Relaxed structures: Pb3Mn3P2TeO14

One point defect at a time was put into Pb3Mn3P2TeO14: O vacancy (site 1 of 3); Pb vacancy; Te-on-Pb antisite. The perfect cell has 46 atoms. Its lattice was held, and the atoms relaxed.

Pb3Mn3P2TeO14 (P321), spin-polarized, not the ground state, relaxed in HSE06:
{"group": "P321", "cell": {"a": 8.574, "c": 5.339}, "sites": [["Mn", "3f", 0, 0.7461, 0.5], ["O", "2d", "1/3", "2/3", 0.7242], ["O", "6g", 0.088, 0.2107, 0.7941], ["O", "6g", 0.2103, 0.7348, 0.3308], ["P", "2d", "1/3", "2/3", 0.4399], ["Pb", "3e", 0, 0.3937, 0], ["Te", "1a", 0, 0, 0]]}

Pb3Mn3P2TeO14 (P321), spin-polarized, not the ground state, relaxed in PBEsol:
{"group": "P321", "cell": {"a": 8.483, "c": 5.295}, "sites": [["Mn", "3f", 0, 0.2531, 0.5], ["O", "2d", "1/3", "2/3", 0.2695], ["O", "6g", 0.0902, 0.8742, 0.21], ["O", "6g", 0.2092, 0.4724, 0.6716], ["P", "2d", "1/3", "2/3", 0.5587], ["Pb", "3e", 0, 0.5984, 0], ["Te", "1a", 0, 0, 0]]}

Pb3Mn3P2TeO14 (P321), spin-polarized, not the ground state, relaxed in r2SCAN:
{"group": "P321", "cell": {"a": 8.518, "c": 5.328}, "sites": [["Mn", "3f", 0, 0.7473, 0.5], ["O", "2d", "1/3", "2/3", 0.7279], ["O", "6g", 0.089, 0.2135, 0.7929], ["O", "6g", 0.2124, 0.7388, 0.3317], ["P", "2d", "1/3", "2/3", 0.4419], ["Pb", "3e", 0, 0.3992, 0], ["Te", "1a", 0, 0, 0]]}

A neutral O vacancy (site 1 of 3) in Pb3Mn3P2TeO14 (P321), 46-atom cell, spin-polarized, not the ground state, relaxed in HSE06:
{"group": "P3", "cell": {"a": 8.574, "c": 10.679}, "sites": [["Mn", "3d", 0.0017, 0.7492, 0.2521], ["Mn", "3d", 0.0095, 0.7467, 0.7514], ["O", "1b", "1/3", "2/3", 0.8643], ["O", "1c", "2/3", "1/3", 0.1392], ["O", "1c", "2/3", "1/3", 0.6153], ["O", "3d", 0.0835, 0.2104, 0.3991], ["O", "3d", 0.0877, 0.2116, 0.8995], ["O", "3d", 0.2094, 0.7328, 0.1653], ["O", "3d", 0.2104, 0.0871, 0.1056], ["O", "3d", 0.2122, 0.0957, 0.6048], ["O", "3d", 0.2324, 0.7595, 0.6678], ["O", "3d", 0.4765, 0.27, 0.3362], ["O", "3d", 0.5126, 0.3599, 0.8095], ["P", "1b", "1/3", "2/3", 0.2321], ["P", "1b", "1/3", "2/3", 0.7212], ["P", "1c", "2/3", "1/3", 0.2808], ["P", "1c", "2/3", "1/3", 0.76], ["Pb", "3d", 0.0179, 0.4068, 0.0085], ["Pb", "3d", 0.4028, 0.0182, 0.5062], ["Te", "1a", 0, 0, 0.0026], ["Te", "1a", 0, 0, 0.5013]]}

A neutral O vacancy (site 1 of 3) in Pb3Mn3P2TeO14 (P321), 46-atom cell, spin-polarized, not the ground state, relaxed in PBEsol:
{"group": "P3", "cell": {"a": 8.483, "c": 10.591}, "sites": [["Mn", "3d", 0.0015, 0.7491, 0.2524], ["Mn", "3d", 0.0073, 0.7473, 0.752], ["O", "1b", "1/3", "2/3", 0.8685], ["O", "1c", "2/3", "1/3", 0.1358], ["O", "1c", "2/3", "1/3", 0.6121], ["O", "3d", 0.0867, 0.2161, 0.8963], ["O", "3d", 0.0869, 0.2159, 0.3976], ["O", "3d", 0.2054, 0.7307, 0.1656], ["O", "3d", 0.2164, 0.0919, 0.1065], ["O", "3d", 0.2178, 0.0976, 0.607], ["O", "3d", 0.2296, 0.7597, 0.6678], ["O", "3d", 0.4727, 0.2646, 0.337], ["O", "3d", 0.5148, 0.3682, 0.8096], ["P", "1b", "1/3", "2/3", 0.235], ["P", "1b", "1/3", "2/3", 0.7228], ["P", "1c", "2/3", "1/3", 0.2798], ["P", "1c", "2/3", "1/3", 0.7591], ["Pb", "3d", 0.0162, 0.4142, 0.0082], ["Pb", "3d", 0.4092, 0.0155, 0.506], ["Te", "1a", 0, 0, 0.0021], ["Te", "1a", 0, 0, 0.5017]]}

A neutral O vacancy (site 1 of 3) in Pb3Mn3P2TeO14 (P321), 46-atom cell, spin-polarized, not the ground state, relaxed in r2SCAN:
{"group": "P3", "cell": {"a": 8.518, "c": 10.657}, "sites": [["Mn", "3d", 0.0017, 0.7495, 0.2526], ["Mn", "3d", 0.0081, 0.7483, 0.7522], ["O", "1b", "1/3", "2/3", 0.8676], ["O", "1c", "2/3", "1/3", 0.1378], ["O", "1c", "2/3", "1/3", 0.6119], ["O", "3d", 0.0849, 0.2134, 0.8978], ["O", "3d", 0.0856, 0.2133, 0.3992], ["O", "3d", 0.2098, 0.7348, 0.1658], ["O", "3d", 0.2137, 0.0907, 0.1053], ["O", "3d", 0.2151, 0.0957, 0.6059], ["O", "3d", 0.2325, 0.7611, 0.6697], ["O", "3d", 0.4741, 0.264, 0.3361], ["O", "3d", 0.5155, 0.3669, 0.8069], ["P", "1b", "1/3", "2/3", 0.2334], ["P", "1b", "1/3", "2/3", 0.7236], ["P", "1c", "2/3", "1/3", 0.2803], ["P", "1c", "2/3", "1/3", 0.7573], ["Pb", "3d", 0.0152, 0.4113, 0.0084], ["Pb", "3d", 0.407, 0.0152, 0.5064], ["Te", "1a", 0, 0, 0.0023], ["Te", "1a", 0, 0, 0.5019]]}

A neutral Pb vacancy in Pb3Mn3P2TeO14 (P321), 46-atom cell, spin-polarized, not the ground state, relaxed in HSE06:
{"group": "C2", "cell": {"a": 14.85, "b": 8.574, "c": 10.679, "beta": 90.0}, "sites": [["Mn", "4c", 0.0084, 0.2765, 0.757], ["Mn", "4c", 0.0971, 0.8755, 0.2686], ["Mn", "4c", 0.1281, 0.8716, 0.7621], ["O", "4c", 0.0206, 0.8377, 0.6284], ["O", "4c", 0.0379, 0.8455, 0.118], ["O", "4c", 0.055, 0.1453, 0.6091], ["O", "4c", 0.0555, 0.1622, 0.1047], ["O", "4c", 0.0981, 0.3719, 0.3431], ["O", "4c", 0.1096, 0.0179, 0.9073], ["O", "4c", 0.1165, 0.9871, 0.4217], ["O", "4c", 0.1217, 0.3943, 0.8126], ["O", "4c", 0.1338, 0.6522, 0.3334], ["O", "4c", 0.1689, 0.4751, 0.1434], ["O", "4c", 0.1787, 0.5175, 0.6137], ["O", "4c", 0.1895, 0.6669, 0.8151], ["O", "4c", 0.2137, 0.9322, 0.2086], ["O", "4c", 0.2393, 0.9635, 0.6581], ["P", "4c", 0.1649, 0.49, 0.2838], ["P", "4c", 0.1933, 0.5036, 0.7557], ["Pb", "2b", 0, 0.5881, 0.5], ["Pb", "4c", 0.1909, 0.2367, 0.0088], ["Pb", "4c", 0.2117, 0.1805, 0.5125], ["Te", "2a", 0, 0.0029, 0], ["Te", "2b", 0, 0.0027, 0.5]]}

A neutral Pb vacancy in Pb3Mn3P2TeO14 (P321), 46-atom cell, spin-polarized, not the ground state, relaxed in PBEsol:
{"group": "C2", "cell": {"a": 14.694, "b": 8.483, "c": 10.591, "beta": 90.0}, "sites": [["Mn", "4c", 0.0057, 0.2806, 0.7565], ["Mn", "4c", 0.0981, 0.8746, 0.2692], ["Mn", "4c", 0.125, 0.8721, 0.7617], ["O", "4c", 0.0212, 0.839, 0.6307], ["O", "4c", 0.0344, 0.8376, 0.1212], ["O", "4c", 0.0562, 0.1622, 0.1084], ["O", "4c", 0.0569, 0.1583, 0.61], ["O", "4c", 0.104, 0.3615, 0.343], ["O", "4c", 0.1145, 0.0135, 0.9095], ["O", "4c", 0.1167, 0.3925, 0.8202], ["O", "4c", 0.1189, 0.993, 0.42], ["O", "4c", 0.1324, 0.6504, 0.3376], ["O", "4c", 0.1699, 0.4802, 0.14], ["O", "4c", 0.1736, 0.5054, 0.6123], ["O", "4c", 0.1884, 0.6681, 0.8118], ["O", "4c", 0.2166, 0.9236, 0.2054], ["O", "4c", 0.234, 0.9665, 0.6592], ["P", "4c", 0.1682, 0.4897, 0.2831], ["P", "4c", 0.1899, 0.4991, 0.7564], ["Pb", "2b", 0, 0.5858, 0.5], ["Pb", "4c", 0.1946, 0.2372, 0.0077], ["Pb", "4c", 0.2106, 0.1982, 0.5104], ["Te", "2a", 0, 0, 0], ["Te", "2b", 0, 0.0093, 0.5]]}

A neutral Pb vacancy in Pb3Mn3P2TeO14 (P321), 46-atom cell, spin-polarized, not the ground state, relaxed in r2SCAN:
{"group": "C2", "cell": {"a": 14.754, "b": 8.518, "c": 10.657, "beta": 90.0}, "sites": [["Mn", "4c", 0.0061, 0.2792, 0.7572], ["Mn", "4c", 0.0976, 0.8749, 0.2688], ["Mn", "4c", 0.1264, 0.8726, 0.7613], ["O", "4c", 0.0217, 0.8397, 0.6282], ["O", "4c", 0.0357, 0.8402, 0.1192], ["O", "4c", 0.0562, 0.1541, 0.6087], ["O", "4c", 0.0564, 0.1605, 0.1066], ["O", "4c", 0.104, 0.3629, 0.343], ["O", "4c", 0.1121, 0.0157, 0.9087], ["O", "4c", 0.1177, 0.9922, 0.4205], ["O", "4c", 0.118, 0.3953, 0.8183], ["O", "4c", 0.1306, 0.6494, 0.335], ["O", "4c", 0.1695, 0.4777, 0.1421], ["O", "4c", 0.1747, 0.5071, 0.6129], ["O", "4c", 0.1902, 0.6676, 0.81], ["O", "4c", 0.2164, 0.9245, 0.2075], ["O", "4c", 0.2359, 0.9698, 0.6593], ["P", "4c", 0.1671, 0.4899, 0.2834], ["P", "4c", 0.1909, 0.5, 0.7555], ["Pb", "2b", 0, 0.5861, 0.5], ["Pb", "4c", 0.194, 0.2362, 0.0078], ["Pb", "4c", 0.2105, 0.1943, 0.5101], ["Te", "2a", 0, 0.0007, 0], ["Te", "2b", 0, 0.0076, 0.5]]}

A neutral Te-on-Pb antisite in Pb3Mn3P2TeO14 (P321), 46-atom cell, spin-polarized, not the ground state, relaxed in HSE06:
46
Lattice="8.5735 0 0 -4.2868 7.4249 0 0 0 10.6789" pbc="T T T"
Te 8.534 0.03 0.046
Te 3.057 0.799 0.036
O 4.133 5.891 1.115
O 1.443 0.639 1.245
O 7.334 0.957 1.166
O 3.833 2.301 1.434
O 0.402 3.483 1.627
O 1.136 5.817 1.782
O -1.319 5.198 2.054
P 0.12 4.828 2.406
Mn 5.363 5.53 2.707
Mn 2.156 7.36 2.697
Mn 0.99 1.901 2.809
P 4.12 2.366 2.965
O 5.255 1.443 3.395
O 4.435 3.809 3.351
O 2.838 1.925 3.717
O 0.347 4.638 3.893
O -0.25 1.486 4.293
O -2.899 6.733 4.318
O 2.954 6.466 4.354
Pb 3.349 0.067 5.384
Pb 6.842 2.918 5.429
Te 4.249 7.384 5.43
Pb 2.548 4.445 5.46
O 4.589 2.366 6.449
O 1.421 0.68 6.496
O 7.272 0.894 6.534
O 4.171 5.848 6.548
O 0.081 3.486 7.061
O 1.233 5.693 7.229
O -1.239 5.605 7.276
P 0.027 4.876 7.745
Mn 6.257 0.012 8.043
P 4.389 2.57 7.957
Mn 1.156 1.973 8.054
Mn -3.114 5.655 8.091
O 2.932 3.002 8.201
O 5.33 3.653 8.527
O 4.728 1.237 8.685
O 0.094 4.691 9.266
O -0.078 1.628 9.649
O 3.033 6.575 9.558
O -2.782 6.888 9.715
Pb -1.436 3.189 10.67
Pb 2.388 4.566 10.671

A neutral Te-on-Pb antisite in Pb3Mn3P2TeO14 (P321), 46-atom cell, spin-polarized, not the ground state, relaxed in PBEsol:
46
Lattice="8.4835 0 0 -4.2417 7.3469 0 0 0 10.5908" pbc="T T T"
Te 8.428 0 0.038
Pb -1.494 3.176 0.003
O 4.074 5.754 1.105
O 7.192 0.935 1.155
O 1.45 0.584 1.266
O 3.902 2.368 1.408
O 0.434 3.421 1.676
O 1.075 5.799 1.774
O -1.378 5.08 1.951
P 0.071 4.789 2.402
Mn 5.285 5.513 2.681
Mn 2.101 7.29 2.677
Mn 1.021 1.829 2.786
P 4.127 2.396 2.954
O 5.315 1.524 3.413
O 4.36 3.85 3.419
O 2.845 1.868 3.674
O 0.212 4.689 3.921
O -0.194 1.539 4.275
O 2.906 6.407 4.282
O -2.819 6.663 4.262
Pb 6.76 2.954 5.347
Pb 3.4 0.02 5.356
Pb 2.512 4.348 5.382
Te 4.217 7.31 5.396
O 4.489 2.346 6.369
O 1.453 0.649 6.509
O 7.162 0.897 6.503
O 4.136 5.722 6.488
O 0.116 3.416 6.997
O -1.252 5.525 7.168
O 1.231 5.66 7.156
P 0.031 4.818 7.679
P 4.323 2.559 7.887
Mn 6.191 0.024 7.986
Mn 1.164 1.937 8.014
Mn -3.093 5.602 8.011
O 2.877 3.049 8.162
O 5.323 3.602 8.46
O 4.618 1.19 8.617
O 0.072 4.66 9.214
O 3.011 6.44 9.407
O -0.089 1.617 9.537
O -2.694 6.764 9.616
Te 3.049 0.781 10.554
Pb 2.334 4.416 10.573

A neutral Te-on-Pb antisite in Pb3Mn3P2TeO14 (P321), 46-atom cell, spin-polarized, not the ground state, relaxed in r2SCAN:
46
Lattice="8.5179 0 0 -4.259 7.3768 0 0 0 10.6566" pbc="T T T"
Te 8.475 0.01 0.047
Te 3.061 0.78 0.016
O 4.105 5.81 1.11
O 7.25 0.934 1.157
O 1.447 0.612 1.264
O 3.869 2.353 1.44
O 0.404 3.441 1.634
O 1.118 5.785 1.786
O -1.341 5.145 2.007
P 0.098 4.793 2.399
Mn 5.317 5.521 2.706
Mn 2.124 7.317 2.7
Mn 1.004 1.87 2.811
P 4.121 2.392 2.978
O 5.3 1.516 3.412
O 4.365 3.841 3.412
O 2.848 1.879 3.704
O 0.284 4.623 3.899
O -0.23 1.514 4.296
O 2.918 6.431 4.338
O -2.858 6.698 4.304
Pb 3.385 0.041 5.392
Pb 6.788 2.953 5.392
Pb 2.525 4.376 5.435
Te 4.224 7.342 5.426
O 4.502 2.349 6.395
O 1.437 0.67 6.51
O 7.211 0.904 6.532
O 4.146 5.781 6.529
O 0.076 3.455 7.053
O 1.236 5.659 7.226
O -1.241 5.583 7.262
P 0.024 4.846 7.74
P 4.344 2.555 7.91
Mn 6.231 0.014 8.036
Mn 1.146 1.955 8.047
Mn -3.115 5.628 8.078
O 2.902 3.029 8.188
O 5.333 3.607 8.464
O 4.657 1.203 8.628
O 0.078 4.664 9.267
O 3.055 6.482 9.49
O -0.088 1.616 9.62
O -2.719 6.821 9.698
Pb 2.368 4.46 10.638
Pb -1.483 3.181 10.65
